Relaxed structures: Ba2TiSnO6

In Ba2TiSnO6, every Ba atom was replaced by Ca, Sr or Pb. Each began in the structure of Ba2TiSnO6, and the atoms and the lattice relaxed within its symmetry.

Pb2TiSnO6 (P4/mmm), held on the lattice of Ba2TiSnO6, relaxed in PBE:
{"group": "P4/mmm", "cell": {"a": 4.106, "c": 8.171}, "sites": [["O", "2e", 0, 0.5, 0.5], ["O", "2f", 0, 0.5, 0], ["O", "2g", 0, 0, 0.2605], ["Pb", "2h", 0.5, 0.5, 0.2616], ["Sn", "1a", 0, 0, 0], ["Ti", "1b", 0, 0, 0.5]]}
